Relaxed structures: FePt2Ni

In FePt2Ni, one Fe atom in 8 was replaced by Al, Mn or Zn. All runs used one cell of 32 atoms, in which the atoms and the lattice relaxed.

FePt2Ni (P4mm), spin-polarized, relaxed in r2SCAN:
{"group": "P4mm", "cell": {"a": 2.745, "c": 7.143}, "sites": [["Fe", "1a", 0, 0, 0.9964], ["Ni", "1b", 0.5, 0.5, 0.786], ["Pt", "1a", 0, 0, 0.5371], ["Pt", "1b", 0.5, 0.5, 0.2448]]}

Al substituting for Fe in FePt2Ni (P4mm), 1 in 8, spin-polarized, relaxed in r2SCAN (doubtful: the cells may differ in a second way, such as a distortion that only some of them made, so their differences needn't come from the stated change):
{"group": "I4mm", "cell": {"a": 7.81, "c": 14.147}, "sites": [["Al", "2a", 0, 0, 0.9884], ["Fe", "2a", 0, 0, 0.4982], ["Fe", "4b", 0, 0.5, 0.0088], ["Fe", "8c", 0.2487, 0.2487, 0.5033], ["Ni", "8d", 0, 0.2334, 0.1083], ["Ni", "8d", 0, 0.2438, 0.6059], ["Pt", "2a", 0, 0, 0.2374], ["Pt", "2a", 0, 0, 0.7336], ["Pt", "4b", 0, 0.5, 0.2253], ["Pt", "8c", 0.2494, 0.2494, 0.7306], ["Pt", "8d", 0, 0.2526, 0.3781], ["Pt", "8d", 0, 0.2537, 0.878]]}

Al substituting for Fe in FePt2Ni (P4mm), 1 in 8, spin-polarized, relaxed in PBEsol:
{"group": "I4mm", "cell": {"a": 7.604, "c": 14.539}, "sites": [["Al", "2a", 0, 0, 0.9968], ["Fe", "2a", 0, 0, 0.4995], ["Fe", "4b", 0, 0.5, 0.0011], ["Fe", "8c", 0.2429, 0.2429, 0.5012], ["Ni", "8d", 0, 0.2487, 0.6096], ["Ni", "8d", 0, 0.2492, 0.1077], ["Pt", "2a", 0, 0, 0.2316], ["Pt", "2a", 0, 0, 0.7347], ["Pt", "4b", 0, 0.5, 0.2316], ["Pt", "8c", 0.2498, 0.2498, 0.2325], ["Pt", "8d", 0, 0.2502, 0.3752], ["Pt", "8d", 0, 0.2509, 0.8775]]}

Mn substituting for Fe in FePt2Ni (P4mm), 1 in 8, spin-polarized, relaxed in r2SCAN (doubtful: the cells may differ in a second way, such as a distortion that only some of them made, so their differences needn't come from the stated change):
{"group": "I4mm", "cell": {"a": 7.809, "c": 14.215}, "sites": [["Fe", "2a", 0, 0, 0.5117], ["Fe", "4b", 0, 0.5, 0.492], ["Fe", "8c", 0.2493, 0.2493, 0.5023], ["Mn", "2a", 0, 0, 0.0112], ["Ni", "8d", 0, 0.2674, 0.6083], ["Ni", "8d", 0, 0.2712, 0.1085], ["Pt", "2a", 0, 0, 0.222], ["Pt", "2a", 0, 0, 0.7225], ["Pt", "4b", 0, 0.5, 0.2386], ["Pt", "8c", 0.2497, 0.2497, 0.2302], ["Pt", "8d", 0, 0.2452, 0.3776], ["Pt", "8d", 0, 0.246, 0.8766]]}

Mn substituting for Fe in FePt2Ni (P4mm), 1 in 8, spin-polarized, relaxed in PBEsol:
{"group": "I4mm", "cell": {"a": 7.585, "c": 14.614}, "sites": [["Fe", "2a", 0, 0, 0.4997], ["Fe", "4b", 0, 0.5, 0.5], ["Fe", "8c", 0.2441, 0.2441, 0.5007], ["Mn", "2a", 0, 0, 0.001], ["Ni", "8d", 0, 0.2499, 0.6096], ["Ni", "8d", 0, 0.2524, 0.1082], ["Pt", "2a", 0, 0, 0.2303], ["Pt", "2a", 0, 0, 0.7338], ["Pt", "4b", 0, 0.5, 0.233], ["Pt", "8c", 0.25, 0.25, 0.2326], ["Pt", "8d", 0, 0.2498, 0.375], ["Pt", "8d", 0, 0.2501, 0.8769]]}

Zn substituting for Fe in FePt2Ni (P4mm), 1 in 8, spin-polarized, relaxed in r2SCAN (doubtful: the cells may differ in a second way, such as a distortion that only some of them made, so their differences needn't come from the stated change):
{"group": "I4mm", "cell": {"a": 7.784, "c": 14.238}, "sites": [["Fe", "2a", 0, 0, 0.5065], ["Fe", "4b", 0, 0.5, 0.4981], ["Fe", "8c", 0.2491, 0.2491, 0.0021], ["Ni", "8d", 0, 0.2579, 0.6067], ["Ni", "8d", 0, 0.2584, 0.1081], ["Pt", "2a", 0, 0, 0.2292], ["Pt", "2a", 0, 0, 0.7281], ["Pt", "4b", 0, 0.5, 0.2342], ["Pt", "8c", 0.2499, 0.2499, 0.2308], ["Pt", "8d", 0, 0.248, 0.3782], ["Pt", "8d", 0, 0.2493, 0.8769], ["Zn", "2a", 0, 0, 0.0029]]}

Zn substituting for Fe in FePt2Ni (P4mm), 1 in 8, spin-polarized, relaxed in PBEsol:
{"group": "I4mm", "cell": {"a": 7.602, "c": 14.548}, "sites": [["Fe", "2a", 0, 0, 0.5006], ["Fe", "4b", 0, 0.5, 0.4994], ["Fe", "8c", 0.2448, 0.2448, 0.5008], ["Ni", "8d", 0, 0.2509, 0.6092], ["Ni", "8d", 0, 0.2555, 0.1085], ["Pt", "2a", 0, 0, 0.2302], ["Pt", "2a", 0, 0, 0.7336], ["Pt", "4b", 0, 0.5, 0.2333], ["Pt", "8c", 0.2498, 0.2498, 0.2323], ["Pt", "8d", 0, 0.2494, 0.3755], ["Pt", "8d", 0, 0.2504, 0.8766], ["Zn", "2a", 0, 0, 0.0018]]}
